Relaxed structures: AgCuGa4

Films of AgCuGa4 with (101) faces were cut to different thicknesses. Each has the bulk's composition, and bare surfaces. Indices refer to the conventional cell of the ordered crystal (P4/mmm). On the cubic axes of the simpler crystal in which Cu and Ag aren't told apart, (101) is of the type {111}. The in-plane lattice was held at the bulk's, and all atoms relaxed.

The (101) surface of AgCuGa4 (P4/mmm), 3.4 Å film, relaxed in r2SCAN:
6
Lattice="7.5041 0 0 0 4.0767 0 0 0 14.8676" pbc="T T F"
Ga 4.075 2.038 6.872
Ga 0.098 0 6.989
Cu 5.237 0 7.434
Ag 1.485 2.038 7.434
Ga 2.872 0 7.879
Ga 6.399 2.038 7.996

The (101) surface of AgCuGa4 (P4/mmm), 3.4 Å film, relaxed in PBEsol:
6
Lattice="7.4481 0 0 0 4.0761 0 0 0 14.8676" pbc="T T F"
Ga 4.036 2.038 6.846
Ga 0.097 0 6.905
Cu 5.198 0 7.434
Ag 1.474 2.038 7.434
Ga 2.851 0 7.963
Ga 6.36 2.038 8.022

The (101) surface of AgCuGa4 (P4/mmm), 6.8 Å film, relaxed in r2SCAN:
12
Lattice="7.5041 0 0 0 4.0767 0 0 0 18.2828" pbc="T T F"
Ga 0.234 0 6.641
Ga 4.434 2.038 6.854
Ag 1.771 2.038 7.124
Cu 5.53 0 7.625
Ga 3.077 0 8.213
Ga 6.749 2.038 8.378
Ga 1.459 2.038 9.905
Ga 5.131 0 10.07
Cu 2.677 0 10.657
Ag 6.436 2.038 11.159
Ga 3.773 2.038 11.428
Ga 0.469 0 11.642

The (101) surface of AgCuGa4 (P4/mmm), 6.8 Å film, relaxed in PBEsol:
12
Lattice="7.4481 0 0 0 4.0761 0 0 0 18.2828" pbc="T T F"
Ga 0.122 0 6.597
Ga 4.254 2.038 6.788
Ag 1.617 2.038 7.182
Cu 5.353 0 7.553
Ga 2.936 0 8.276
Ga 6.59 2.038 8.381
Ga 1.557 2.038 9.902
Ga 5.21 0 10.007
Cu 2.793 0 10.73
Ag 6.529 2.038 11.101
Ga 3.892 2.038 11.495
Ga 0.576 0 11.686

The (101) surface of AgCuGa4 (P4/mmm), 10.2 Å film, relaxed in r2SCAN:
18
Lattice="7.5041 0 0 0 4.0767 0 0 0 21.6979" pbc="T T F"
Ga 7.484 0 6.644
Ga 4.013 2.038 6.746
Cu 5.158 0 7.416
Ag 1.433 2.038 7.358
Ga 6.37 2.038 8.117
Ga 2.845 0 8.326
Ga 5.267 0 9.881
Ga 1.78 2.038 10.049
Cu 2.97 0 10.849
Ag 6.722 2.038 10.849
Ga 4.16 2.038 11.649
Ga 0.673 0 11.817
Ga 3.095 0 13.372
Ga 7.074 2.038 13.581
Cu 0.783 0 14.282
Ag 4.507 2.038 14.34
Ga 1.927 2.038 14.952
Ga 5.96 0 15.053

The (101) surface of AgCuGa4 (P4/mmm), 10.2 Å film, relaxed in PBEsol:
18
Lattice="7.4481 0 0 0 4.0761 0 0 0 21.6979" pbc="T T F"
Ga 0.125 0 6.621
Ga 4.141 2.038 6.744
Ag 1.574 2.038 7.304
Cu 5.269 0 7.433
Ga 6.487 2.038 8.166
Ga 2.933 0 8.326
Ga 5.252 0 9.889
Ga 1.765 2.038 9.996
Cu 2.948 0 10.849
Ag 6.672 2.038 10.849
Ga 4.131 2.038 11.702
Ga 0.644 0 11.809
Ga 2.963 0 13.372
Ga 6.857 2.038 13.532
Cu 0.628 0 14.265
Ag 4.322 2.038 14.394
Ga 1.755 2.038 14.954
Ga 5.771 0 15.077

The (101) surface of AgCuGa4 (P4/mmm), 13.7 Å film, relaxed in r2SCAN:
24
Lattice="7.5041 0 0 0 4.0767 0 0 0 25.1131" pbc="T T F"
Ga 0.244 0 6.662
Ga 4.449 2.038 6.897
Ag 1.791 2.038 7.113
Cu 5.544 0 7.612
Ga 3.098 0 8.183
Ga 6.771 2.038 8.332
Ga 1.513 2.038 9.893
Ga 5.186 0 10.02
Cu 2.712 0 10.656
Ag 6.544 2.038 11.118
Ga 3.888 2.038 11.442
Ga 0.606 0 11.911
Ga 3.067 0 13.202
Ga 7.29 2.038 13.672
Ag 4.634 2.038 13.996
Cu 0.961 0 14.458
Ga 5.991 0 15.093
Ga 2.16 2.038 15.22
Ga 4.406 2.038 16.781
Ga 0.575 0 16.93
Cu 5.634 0 17.501
Ag 1.882 2.038 18
Ga 6.728 2.038 18.216
Ga 3.43 0 18.451

The (101) surface of AgCuGa4 (P4/mmm), 13.7 Å film, relaxed in PBEsol:
24
Lattice="7.4481 0 0 0 4.0761 0 0 0 25.1131" pbc="T T F"
Ga 0.191 0 6.666
Ga 4.317 2.038 6.862
Ag 1.689 2.038 7.192
Cu 5.414 0 7.565
Ga 3.001 0 8.217
Ga 6.639 2.038 8.332
Ga 1.544 2.038 9.914
Ga 5.18 0 9.988
Cu 2.742 0 10.697
Ag 6.534 2.038 11.072
Ga 3.915 2.038 11.472
Ga 0.598 0 11.887
Ga 3.048 0 13.226
Ga 7.179 2.038 13.642
Ag 4.56 2.038 14.042
Cu 0.904 0 14.416
Ga 5.914 0 15.125
Ga 2.102 2.038 15.199
Ga 4.455 2.038 16.781
Ga 0.645 0 16.896
Cu 5.68 0 17.548
Ag 1.957 2.038 17.921
Ga 6.777 2.038 18.251
Ga 3.455 0 18.447
